ZrSi6C4Ge3 (R3m)

This crystal was modelled from SnSi6C4Ge3 (R3m; itself made from SiC by substitution) by replacing Sn by Zr.

Method
Structure relaxed by PBE in the program VASP. Relaxed separately: the machine-learned potential MACE-MPA-0.

Computing times, on virtual CPUs of a shared server
Method | k-points | One run
PBE (VASP) | 10×10×10 | 3.1 min on 12 CPUs
MACE-MPA-0 | n/a | under 1 s on 1 CPU
One run is the wall time to compute the 14-atom cell from scratch, at fixed geometry with those k-points, plus any analysis of its bands, orbitals and charges, which differs between methods.

An atom moved by 0.9 Å as the cell relaxed, so its bonds may not be those that it was built with. A machine-learned potential finds that this structure, once disturbed, distorts and gains at least 107 meV per atom. The density of states is a broadened average over interpolated bands, and can be 20% or more from the value at the Fermi level itself. The orbitals' densities at the program's own Fermi level add up to more than the PBE density of states. Two such values in three are over 10% too low, and some by half. The formation energy's elemental references include diamond-cubic C.

Properties
Property | PBE | MACE-MPA-0
Formation energy (eV/atom) | 0.085 | 0.037
Volume per atom (Å³) | 14.85 | 14.86
Density of states within 0.4 eV of E_F (states/eV per atom) | 0.29 | n/a

It has no band gap in PBE.

Stability
At 0 K, MACE-MPA-0 finds a vibration that is very soft or unstable. In PBE it is unstable against its elements.

Structure
Trigonal, R3m (No. 160, hexagonal axes), with a = 3.076 Å, c = 76.094 Å
C 3a (0, 0, 0.8464), 3a (0, 0, 0.4798), 3a (0, 0, 0.2130), 3a (0, 0, 0.0363)
Si 3a (0, 0, 0.8213), 3a (0, 0, 0.7118), 3a (0, 0, 0.5546), 3a (0, 0, 0.4547), 3a (0, 0, 0.1879), 3a (0, 0, 0.0115)
Ge 3a (0, 0, 0.7447), 3a (0, 0, 0.5866), 3a (0, 0, 0.3188)
Zr 3a (0, 0, 0.2826)